Relaxed structures: ScZrRuFe

In ScZrRuFe, every Zr atom was replaced by Ti, Nb or Hf. Each began in the structure of ScZrRuFe, and the atoms and the lattice relaxed within its symmetry.

ScZrRuFe (F-43m), relaxed in AM05 (VASP):
{"group": "F-43m", "cell": {"a": 6.299}, "sites": [["Fe", "4c", 0.25, 0.25, 0.25], ["Ru", "4d", 0.25, 0.25, 0.75], ["Sc", "4a", 0, 0, 0], ["Zr", "4b", 0, 0, 0.5]]}

ScTiRuFe (F-43m), spin-polarized, relaxed in PBEsol (our DFT code):
{"group": "F-43m", "cell": {"a": 6.1}, "sites": [["Fe", "4d", 0.25, 0.25, 0.75], ["Ru", "4c", 0.25, 0.25, 0.25], ["Sc", "4a", 0, 0, 0], ["Ti", "4b", 0, 0, 0.5]]}

ScTiRuFe (F-43m), spin-polarized, relaxed in AM05 (VASP):
{"group": "F-43m", "cell": {"a": 6.097}, "sites": [["Fe", "4c", 0.25, 0.25, 0.25], ["Ru", "4d", 0.25, 0.25, 0.75], ["Sc", "4a", 0, 0, 0], ["Ti", "4b", 0, 0, 0.5]]}

ScNbRuFe (F-43m), relaxed in PBEsol (our DFT code):
{"group": "F-43m", "cell": {"a": 6.187}, "sites": [["Fe", "4d", 0.25, 0.25, 0.75], ["Nb", "4b", 0, 0, 0.5], ["Ru", "4c", 0.25, 0.25, 0.25], ["Sc", "4a", 0, 0, 0]]}

ScNbRuFe (F-43m), relaxed in AM05 (VASP):
{"group": "F-43m", "cell": {"a": 6.181}, "sites": [["Fe", "4d", 0.25, 0.25, 0.75], ["Nb", "4b", 0, 0, 0.5], ["Ru", "4c", 0.25, 0.25, 0.25], ["Sc", "4a", 0, 0, 0]]}

ScNbRuFe (F-43m), relaxed in HSE06 (our DFT code):
{"group": "F-43m", "cell": {"a": 6.23}, "sites": [["Fe", "4d", 0.25, 0.25, 0.75], ["Nb", "4b", 0, 0, 0.5], ["Ru", "4c", 0.25, 0.25, 0.25], ["Sc", "4a", 0, 0, 0]]}

ScHfRuFe (F-43m), relaxed in PBEsol (our DFT code):
{"group": "F-43m", "cell": {"a": 6.275}, "sites": [["Fe", "4c", 0.25, 0.25, 0.25], ["Hf", "4b", 0, 0, 0.5], ["Ru", "4d", 0.25, 0.25, 0.75], ["Sc", "4a", 0, 0, 0]]}

ScHfRuFe (F-43m), relaxed in AM05 (VASP):
{"group": "F-43m", "cell": {"a": 6.266}, "sites": [["Fe", "4c", 0.25, 0.25, 0.25], ["Hf", "4b", 0, 0, 0.5], ["Ru", "4d", 0.25, 0.25, 0.75], ["Sc", "4a", 0, 0, 0]]}

ScHfRuFe (F-43m), relaxed in HSE06 (our DFT code):
{"group": "F-43m", "cell": {"a": 6.331}, "sites": [["Fe", "4d", 0.25, 0.25, 0.75], ["Hf", "4b", 0, 0, 0.5], ["Ru", "4c", 0.25, 0.25, 0.25], ["Sc", "4a", 0, 0, 0]]}

ScTiRuFe (F-43m), held on the lattice of ScZrRuFe, spin-polarized, relaxed in r2SCAN (our DFT code) (doubtful):
{"group": "F-43m", "cell": {"a": 6.359}, "sites": [["Fe", "4c", 0.25, 0.25, 0.25], ["Ru", "4d", 0.25, 0.25, 0.75], ["Sc", "4a", 0, 0, 0], ["Ti", "4b", 0, 0, 0.5]]}

ScTiRuFe (F-43m), held on the lattice of ScZrRuFe, spin-polarized, relaxed in PBEsol (our DFT code):
{"group": "F-43m", "cell": {"a": 6.301}, "sites": [["Fe", "4d", 0.25, 0.25, 0.75], ["Ru", "4c", 0.25, 0.25, 0.25], ["Sc", "4a", 0, 0, 0], ["Ti", "4b", 0, 0, 0.5]]}

ScTiRuFe (F-43m), held on the lattice of ScZrRuFe, spin-polarized, relaxed in AM05 (VASP):
{"group": "F-43m", "cell": {"a": 6.299}, "sites": [["Fe", "4d", 0.25, 0.25, 0.75], ["Ru", "4c", 0.25, 0.25, 0.25], ["Sc", "4a", 0, 0, 0], ["Ti", "4b", 0, 0, 0.5]]}
